Relaxed structures: TaNbAsP

The amount of Ti in TaNbAsP was varied, by putting it in place of one Nb atom in cells of 36 and 20 atoms. In each cell the atoms and the lattice relaxed.

TaNbAsP (Imm2), relaxed in LDA (VASP):
{"group": "Imm2", "cell": {"a": 3.332, "b": 3.388, "c": 11.389}, "sites": [["As", "2a", 0, 0, 0.0827], ["Nb", "2a", 0, 0, 0.496], ["P", "2b", 0, 0.5, 0.832], ["Ta", "2b", 0, 0.5, 0.2546]]}

Ti substituting for Nb in TaNbAsP (Imm2), 11.1% Ti, relaxed in LDA (VASP):
{"group": "Imm2", "cell": {"a": 9.994, "b": 10.14, "c": 11.388}, "sites": [["As", "2a", 0, 0, 0.7494], ["As", "4c", 0.1669, 0.5, 0.2494], ["As", "4d", 0, 0.3331, 0.7496], ["As", "8e", 0.1644, 0.1654, 0.2485], ["Nb", "4c", 0.1663, 0.5, 0.6627], ["Nb", "4d", 0, 0.3333, 0.1625], ["Nb", "8e", 0.167, 0.1671, 0.6629], ["P", "2b", 0, 0.5, 0.4984], ["P", "4c", 0.1656, 0, 0.0013], ["P", "4d", 0, 0.1667, 0.4987], ["P", "8e", 0.1664, 0.3332, 0.9986], ["Ta", "2b", 0, 0.5, 0.921], ["Ta", "4c", 0.1667, 0, 0.4211], ["Ta", "4d", 0, 0.1669, 0.921], ["Ta", "8e", 0.1673, 0.3334, 0.4208], ["Ti", "2a", 0, 0, 0.1632]]}

Ti substituting for Nb in TaNbAsP (Imm2), 20% Ti, relaxed in LDA (VASP):
20
Lattice="6.6616 -3.3748 0 -3.3307 -6.7494 0 -4.9961 -1.6873 -5.6945" pbc="T T T"
As -1.645 -8.422 -4.764
As -1.639 -5.076 -4.762
As 1.646 -5.077 -4.764
As -5.022 -5.048 -4.762
As -4.996 -8.437 -4.746
Ta -1.673 -6.753 -2.795
Ta -4.995 -6.739 -2.804
Ta 1.673 -6.746 -2.795
Ta -1.667 -3.385 -2.804
Ta 1.665 -3.375 -2.804
P 0.003 -8.436 -1.914
P -3.331 -5.062 -1.915
P -0.003 -5.063 -1.914
P 3.341 -5.059 -1.886
P -0.01 -1.69 -1.886
Nb 1.67 -8.432 -0.044
Nb -1.67 -5.067 -0.044
Nb 1.658 -5.056 -0.043
Ti 4.996 -5.062 -0.048
Nb 1.673 -1.693 -0.043
